Relaxed structures: Zr2Zn3Ge

In Zr2Zn3Ge, every Zn atom was replaced by Mg, Al or Ag. Each began in the structure of Zr2Zn3Ge, and the atoms and the lattice relaxed within its symmetry.

Zr2Zn3Ge (Pmm2), relaxed in LDA (VASP):
{"group": "Pmm2", "cell": {"a": 3.207, "b": 4.191, "c": 7.235}, "sites": [["Ge", "1d", 0.5, 0.5, 0.1614], ["Zn", "1c", 0.5, 0, 0.3392], ["Zn", "1c", 0.5, 0, 0.6686], ["Zn", "1d", 0.5, 0.5, 0.8247], ["Zr", "1a", 0, 0, 0.0007], ["Zr", "1b", 0, 0.5, 0.4968]]}

Zr2Zn3Ge (Pmm2), relaxed in N12 (VASP):
{"group": "Pmm2", "cell": {"a": 3.244, "b": 4.229, "c": 7.313}, "sites": [["Ge", "1d", 0.5, 0.5, 0.1609], ["Zn", "1c", 0.5, 0, 0.3392], ["Zn", "1c", 0.5, 0, 0.6688], ["Zn", "1d", 0.5, 0.5, 0.825], ["Zr", "1a", 0, 0, 0.0045], ["Zr", "1b", 0, 0.5, 0.4932]]}

Zr2Zn3Ge (Pmm2), relaxed in r2SCAN+SOC (our DFT code):
{"group": "Pmm2", "cell": {"a": 3.279, "b": 4.24, "c": 7.325}, "sites": [["Ge", "1d", 0.5, 0.5, 0.161], ["Zn", "1c", 0.5, 0, 0.3393], ["Zn", "1c", 0.5, 0, 0.6688], ["Zn", "1d", 0.5, 0.5, 0.8249], ["Zr", "1a", 0, 0, 0.0018], ["Zr", "1b", 0, 0.5, 0.4957]]}

Zr2Zn3Ge (Pmm2), relaxed in HSE06 (our DFT code):
{"group": "Pmm2", "cell": {"a": 3.236, "b": 4.291, "c": 7.399}, "sites": [["Ge", "1d", 0.5, 0.5, 0.1612], ["Zn", "1c", 0.5, 0, 0.3392], ["Zn", "1c", 0.5, 0, 0.6696], ["Zn", "1d", 0.5, 0.5, 0.8244], ["Zr", "1a", 0, 0, 0.0031], ["Zr", "1b", 0, 0.5, 0.494]]}

Zr2Zn3Ge (Pmm2), relaxed in WC (SIESTA):
{"group": "Pmm2", "cell": {"a": 3.243, "b": 4.214, "c": 7.28}, "sites": [["Ge", "1d", 0.5, 0.5, 0.1614], ["Zn", "1c", 0.5, 0, 0.34], ["Zn", "1c", 0.5, 0, 0.6686], ["Zn", "1d", 0.5, 0.5, 0.8238], ["Zr", "1a", 0, 0, 0.9993], ["Zr", "1b", 0, 0.5, 0.4984]]}

Zr2Mg3Ge (Pmm2), unstable to distortion according to a learned potential, relaxed in PBEsol (our DFT code):
{"group": "Pmm2", "cell": {"a": 3.184, "b": 4.668, "c": 8.104}, "sites": [["Ge", "1d", 0.5, 0.5, 0.161], ["Mg", "1c", 0.5, 0, 0.335], ["Mg", "1c", 0.5, 0, 0.6691], ["Mg", "1d", 0.5, 0.5, 0.833], ["Zr", "1a", 0, 0, 0.0242], ["Zr", "1b", 0, 0.5, 0.4691]]}

Zr2Mg3Ge (Pmm2), unstable to distortion according to a learned potential, relaxed in HSE12s (our DFT code):
{"group": "Pmm2", "cell": {"a": 3.22, "b": 4.681, "c": 8.118}, "sites": [["Ge", "1d", 0.5, 0.5, 0.1609], ["Mg", "1c", 0.5, 0, 0.3363], ["Mg", "1c", 0.5, 0, 0.6699], ["Mg", "1d", 0.5, 0.5, 0.8312], ["Zr", "1a", 0, 0, 0.0237], ["Zr", "1b", 0, 0.5, 0.4695]]}

Zr2Al3Ge (Pmm2), unstable to distortion according to a learned potential, relaxed in PBEsol (our DFT code):
{"group": "Pmm2", "cell": {"a": 3.411, "b": 4.26, "c": 7.318}, "sites": [["Al", "1c", 0.5, 0, 0.3305], ["Al", "1c", 0.5, 0, 0.6657], ["Al", "1d", 0.5, 0.5, 0.8329], ["Ge", "1d", 0.5, 0.5, 0.1663], ["Zr", "1a", 0, 0, 0.0051], ["Zr", "1b", 0, 0.5, 0.4909]]}

Zr2Al3Ge (Pmm2), unstable to distortion according to a learned potential, relaxed in N12 (VASP):
{"group": "Pmm2", "cell": {"a": 3.542, "b": 4.199, "c": 7.227}, "sites": [["Al", "1c", 0.5, 0, 0.3311], ["Al", "1c", 0.5, 0, 0.6654], ["Al", "1d", 0.5, 0.5, 0.8332], ["Ge", "1d", 0.5, 0.5, 0.1667], ["Zr", "1a", 0, 0, 0.0095], ["Zr", "1b", 0, 0.5, 0.4856]]}

Zr2Al3Ge (Pmm2), unstable to distortion according to a learned potential, relaxed in HSE12s (our DFT code):
{"group": "Pmm2", "cell": {"a": 3.487, "b": 4.24, "c": 7.299}, "sites": [["Al", "1c", 0.5, 0, 0.3313], ["Al", "1c", 0.5, 0, 0.6652], ["Al", "1d", 0.5, 0.5, 0.8329], ["Ge", "1d", 0.5, 0.5, 0.1661], ["Zr", "1a", 0, 0, 0.0054], ["Zr", "1b", 0, 0.5, 0.4907]]}

Zr2Ag3Ge (Pmm2), relaxed in PBEsol (our DFT code):
{"group": "Pmm2", "cell": {"a": 2.954, "b": 4.599, "c": 7.914}, "sites": [["Ag", "1c", 0.5, 0, 0.328], ["Ag", "1c", 0.5, 0, 0.6652], ["Ag", "1d", 0.5, 0.5, 0.8361], ["Ge", "1d", 0.5, 0.5, 0.1664], ["Zr", "1a", 0, 0, 0.9996], ["Zr", "1b", 0, 0.5, 0.4962]]}

Zr2Ag3Ge (Pmm2), relaxed in LDA (VASP):
{"group": "Pmm2", "cell": {"a": 2.929, "b": 4.557, "c": 7.852}, "sites": [["Ag", "1c", 0.5, 0, 0.3281], ["Ag", "1c", 0.5, 0, 0.6649], ["Ag", "1d", 0.5, 0.5, 0.8358], ["Ge", "1d", 0.5, 0.5, 0.1664], ["Zr", "1a", 0, 0, 0.9988], ["Zr", "1b", 0, 0.5, 0.4976]]}

Zr2Ag3Ge (Pmm2), relaxed in N12 (VASP):
{"group": "Pmm2", "cell": {"a": 2.953, "b": 4.627, "c": 7.949}, "sites": [["Ag", "1c", 0.5, 0, 0.3294], ["Ag", "1c", 0.5, 0, 0.6664], ["Ag", "1d", 0.5, 0.5, 0.8351], ["Ge", "1d", 0.5, 0.5, 0.1653], ["Zr", "1a", 0, 0, 0.003], ["Zr", "1b", 0, 0.5, 0.4923]]}

Zr2Ag3Ge (Pmm2), relaxed in r2SCAN+SOC (our DFT code):
{"group": "Pmm2", "cell": {"a": 2.985, "b": 4.649, "c": 7.982}, "sites": [["Ag", "1c", 0.5, 0, 0.3295], ["Ag", "1c", 0.5, 0, 0.6662], ["Ag", "1d", 0.5, 0.5, 0.8348], ["Ge", "1d", 0.5, 0.5, 0.1656], ["Zr", "1a", 0, 0, 0.0012], ["Zr", "1b", 0, 0.5, 0.4941]]}

Zr2Ag3Ge (Pmm2), relaxed in HSE06 (our DFT code):
{"group": "Pmm2", "cell": {"a": 2.982, "b": 4.656, "c": 7.997}, "sites": [["Ag", "1c", 0.5, 0, 0.3294], ["Ag", "1c", 0.5, 0, 0.6662], ["Ag", "1d", 0.5, 0.5, 0.8354], ["Ge", "1d", 0.5, 0.5, 0.1652], ["Zr", "1a", 0, 0, 0.0024], ["Zr", "1b", 0, 0.5, 0.4929]]}

Zr2Ag3Ge (Pmm2), relaxed in HSE12s (our DFT code):
{"group": "Pmm2", "cell": {"a": 2.986, "b": 4.669, "c": 8.0}, "sites": [["Ag", "1c", 0.5, 0, 0.3299], ["Ag", "1c", 0.5, 0, 0.6666], ["Ag", "1d", 0.5, 0.5, 0.8349], ["Ge", "1d", 0.5, 0.5, 0.1653], ["Zr", "1a", 0, 0, 0.0033], ["Zr", "1b", 0, 0.5, 0.4915]]}

Zr2Ag3Ge (Pmm2), relaxed in WC (SIESTA):
{"group": "Pmm2", "cell": {"a": 2.948, "b": 4.619, "c": 7.943}, "sites": [["Ag", "1c", 0.5, 0, 0.3289], ["Ag", "1c", 0.5, 0, 0.6653], ["Ag", "1d", 0.5, 0.5, 0.8351], ["Ge", "1d", 0.5, 0.5, 0.1662], ["Zr", "1a", 0, 0, 0.9989], ["Zr", "1b", 0, 0.5, 0.497]]}

Zr2Ag3Ge (Pmm2), held on the lattice of Zr2Zn3Ge, relaxed in r2SCAN (our DFT code):
{"group": "Pmm2", "cell": {"a": 3.279, "b": 4.241, "c": 7.325}, "sites": [["Ag", "1c", 0.5, 0, 0.3227], ["Ag", "1c", 0.5, 0, 0.6632], ["Ag", "1d", 0.5, 0.5, 0.8413], ["Ge", "1d", 0.5, 0.5, 0.1686], ["Zr", "1a", 0, 0, 0.9989], ["Zr", "1b", 0, 0.5, 0.4968]]}

Zr2Ag3Ge (Pmm2), held on the lattice of Zr2Zn3Ge, relaxed in PBEsol (our DFT code):
{"group": "Pmm2", "cell": {"a": 3.22, "b": 4.231, "c": 7.302}, "sites": [["Ag", "1c", 0.5, 0, 0.3222], ["Ag", "1c", 0.5, 0, 0.6629], ["Ag", "1d", 0.5, 0.5, 0.8417], ["Ge", "1d", 0.5, 0.5, 0.1691], ["Zr", "1a", 0, 0, 0.9969], ["Zr", "1b", 0, 0.5, 0.4988]]}

Zr2Ag3Ge (Pmm2), held on the lattice of Zr2Zn3Ge, relaxed in N12 (VASP):
{"group": "Pmm2", "cell": {"a": 3.244, "b": 4.229, "c": 7.313}, "sites": [["Ag", "1c", 0.5, 0, 0.3231], ["Ag", "1c", 0.5, 0, 0.6632], ["Ag", "1d", 0.5, 0.5, 0.841], ["Ge", "1d", 0.5, 0.5, 0.1685], ["Zr", "1a", 0, 0, 0.0002], ["Zr", "1b", 0, 0.5, 0.4955]]}

Zr2Ag3Ge (Pmm2), held on the lattice of Zr2Zn3Ge, relaxed in HSE12s (our DFT code):
{"group": "Pmm2", "cell": {"a": 3.239, "b": 4.301, "c": 7.417}, "sites": [["Ag", "1c", 0.5, 0, 0.3236], ["Ag", "1c", 0.5, 0, 0.6638], ["Ag", "1d", 0.5, 0.5, 0.8405], ["Ge", "1d", 0.5, 0.5, 0.1679], ["Zr", "1a", 0, 0, 0.0007], ["Zr", "1b", 0, 0.5, 0.495]]}
